Relaxed structures: SrRh4P3

Shear strain was applied to SrRh4P3 between [110] and [001]. The strain is the decrease of the right angle between them, in hundredths of a radian. Indices refer to the conventional cell of the ordered crystal (P4/mmm). Only the atoms relaxed in the strained cells.

SrRh4P3 (P4/mmm), relaxed in PBEsol (VASP):
{"group": "P4/mmm", "cell": {"a": 3.905, "c": 8.485}, "sites": [["P", "1b", 0, 0, 0.5], ["P", "2h", 0.5, 0.5, 0.1893], ["Rh", "4i", 0, 0.5, 0.335], ["Sr", "1a", 0, 0, 0]]}

SrRh4P3 (P4/mmm), +1.2% shear strain between [110] and [001], relaxed in r2SCAN (VASP):
{"group": "C2/m", "cell": {"a": 5.544, "b": 5.544, "c": 8.669, "beta": 90.69}, "sites": [["P", "2c", 0, 0, 0.5], ["P", "4i", 0.0035, 0.5, 0.8051], ["Rh", "8j", 0.2488, 0.25, 0.3371], ["Sr", "2a", 0, 0, 0]]}

SrRh4P3 (P4/mmm), +1.2% shear strain between [110] and [001], relaxed in PBEsol (VASP):
{"group": "C2/m", "cell": {"a": 5.523, "b": 5.523, "c": 8.485, "beta": 90.69}, "sites": [["P", "2c", 0, 0, 0.5], ["P", "4i", 0.003, 0.5, 0.8107], ["Rh", "8j", 0.2491, 0.2499, 0.335], ["Sr", "2a", 0, 0, 0]]}

SrRh4P3 (P4/mmm), +2.4% shear strain between [110] and [001], relaxed in r2SCAN (VASP):
{"group": "C2/m", "cell": {"a": 5.544, "b": 5.544, "c": 8.67, "beta": 91.38}, "sites": [["P", "2c", 0, 0, 0.5], ["P", "4i", 0.0068, 0.5, 0.8051], ["Rh", "8j", 0.2476, 0.25, 0.3371], ["Sr", "2a", 0, 0, 0]]}

SrRh4P3 (P4/mmm), +2.4% shear strain between [110] and [001], relaxed in PBEsol (VASP):
{"group": "C2/m", "cell": {"a": 5.523, "b": 5.523, "c": 8.486, "beta": 91.38}, "sites": [["P", "2c", 0, 0, 0.5], ["P", "4i", 0.0059, 0.5, 0.8107], ["Rh", "8j", 0.2482, 0.2499, 0.335], ["Sr", "2a", 0, 0, 0]]}

SrRh4P3 (P4/mmm), +3.6% shear strain between [110] and [001], relaxed in r2SCAN (VASP):
{"group": "C2/m", "cell": {"a": 5.545, "b": 5.544, "c": 8.671, "beta": 92.06}, "sites": [["P", "2c", 0, 0, 0.5], ["P", "4i", 0.0098, 0.5, 0.8051], ["Rh", "8j", 0.2466, 0.2499, 0.3371], ["Sr", "2a", 0, 0, 0]]}

SrRh4P3 (P4/mmm), +3.6% shear strain between [110] and [001], relaxed in PBEsol (VASP):
{"group": "C2/m", "cell": {"a": 5.524, "b": 5.523, "c": 8.486, "beta": 92.06}, "sites": [["P", "2c", 0, 0, 0.5], ["P", "4i", 0.0087, 0.5, 0.8107], ["Rh", "8j", 0.2475, 0.2498, 0.335], ["Sr", "2a", 0, 0, 0]]}
